Relaxed structures: SnGeSi2O8

In SnGeSi2O8, every Ge atom was replaced by Hf or Pb. Each began in the structure of SnGeSi2O8, and the atoms and the lattice relaxed within its symmetry.

SnGeSi2O8 (C2/m), relaxed in r2SCAN:
{"group": "C2/m", "cell": {"a": 8.732, "b": 5.733, "c": 4.395, "beta": 91.41}, "sites": [["Ge", "2b", 0, 0.5, 0], ["O", "4i", 0.1573, 0, 0.6612], ["O", "4i", 0.1593, 0.5, 0.6982], ["O", "8j", 0.1056, 0.2663, 0.2101], ["Si", "4f", 0.25, 0.25, 0.5], ["Sn", "2a", 0, 0, 0]]}

SnGeSi2O8 (C2/m), relaxed in r2SCAN+rVV10:
{"group": "C2/m", "cell": {"a": 8.708, "b": 5.73, "c": 4.385, "beta": 91.39}, "sites": [["Ge", "2b", 0, 0.5, 0], ["O", "4i", 0.1571, 0, 0.6612], ["O", "4i", 0.1591, 0.5, 0.6986], ["O", "8j", 0.1058, 0.2664, 0.2103], ["Si", "4f", 0.25, 0.25, 0.5], ["Sn", "2a", 0, 0, 0]]}

SnHfSi2O8 (C2/m), relaxed in PBEsol:
{"group": "C2/m", "cell": {"a": 9.053, "b": 5.882, "c": 4.526, "beta": 91.15}, "sites": [["Hf", "2b", 0, 0.5, 0], ["O", "4i", 0.1599, 0, 0.6809], ["O", "4i", 0.1621, 0.5, 0.6752], ["O", "8j", 0.1111, 0.2519, 0.2224], ["Si", "4f", 0.25, 0.25, 0.5], ["Sn", "2a", 0, 0, 0]]}

SnHfSi2O8 (C2/m), relaxed in r2SCAN+rVV10:
{"group": "C2/m", "cell": {"a": 9.014, "b": 5.875, "c": 4.507, "beta": 91.3}, "sites": [["Hf", "2b", 0, 0.5, 0], ["O", "4i", 0.1599, 0, 0.6821], ["O", "4i", 0.1619, 0.5, 0.6747], ["O", "8j", 0.1112, 0.2505, 0.2227], ["Si", "4f", 0.25, 0.25, 0.5], ["Sn", "2a", 0, 0, 0]]}

SnPbSi2O8 (C2/m), relaxed in PBEsol:
{"group": "C2/m", "cell": {"a": 9.088, "b": 5.99, "c": 4.562, "beta": 91.58}, "sites": [["O", "4i", 0.1621, 0.5, 0.6603], ["O", "4i", 0.1626, 0, 0.6845], ["O", "8j", 0.1127, 0.2397, 0.2234], ["Pb", "2b", 0, 0.5, 0], ["Si", "4f", 0.25, 0.25, 0.5], ["Sn", "2a", 0, 0, 0]]}

SnPbSi2O8 (C2/m), relaxed in r2SCAN+rVV10:
{"group": "C2/m", "cell": {"a": 9.041, "b": 5.97, "c": 4.538, "beta": 91.63}, "sites": [["O", "4i", 0.1616, 0.5, 0.6611], ["O", "4i", 0.1622, 0, 0.6853], ["O", "8j", 0.1128, 0.2396, 0.2236], ["Pb", "2b", 0, 0.5, 0], ["Si", "4f", 0.25, 0.25, 0.5], ["Sn", "2a", 0, 0, 0]]}

SnPbSi2O8 (C2/m), held on the lattice of SnGeSi2O8, relaxed in r2SCAN:
{"group": "C2/m", "cell": {"a": 8.732, "b": 5.733, "c": 4.395, "beta": 91.41}, "sites": [["O", "4i", 0.1485, 0.5, 0.638], ["O", "4i", 0.1494, 0, 0.6604], ["O", "8j", 0.1298, 0.2396, 0.1937], ["Pb", "2b", 0, 0.5, 0], ["Si", "4f", 0.25, 0.25, 0.5], ["Sn", "2a", 0, 0, 0]]}

SnPbSi2O8 (C2/m), held on the lattice of SnGeSi2O8, relaxed in PBEsol:
{"group": "C2/m", "cell": {"a": 8.756, "b": 5.752, "c": 4.408, "beta": 91.36}, "sites": [["O", "4i", 0.1475, 0.5, 0.6348], ["O", "4i", 0.1484, 0, 0.6571], ["O", "8j", 0.1316, 0.2396, 0.1899], ["Pb", "2b", 0, 0.5, 0], ["Si", "4f", 0.25, 0.25, 0.5], ["Sn", "2a", 0, 0, 0]]}

SnPbSi2O8 (C2/m), held on the lattice of SnGeSi2O8, relaxed in r2SCAN+rVV10:
{"group": "C2/m", "cell": {"a": 8.708, "b": 5.73, "c": 4.385, "beta": 91.39}, "sites": [["O", "4i", 0.1474, 0.5, 0.636], ["O", "4i", 0.1484, 0, 0.6583], ["O", "8j", 0.1311, 0.2395, 0.1913], ["Pb", "2b", 0, 0.5, 0], ["Si", "4f", 0.25, 0.25, 0.5], ["Sn", "2a", 0, 0, 0]]}
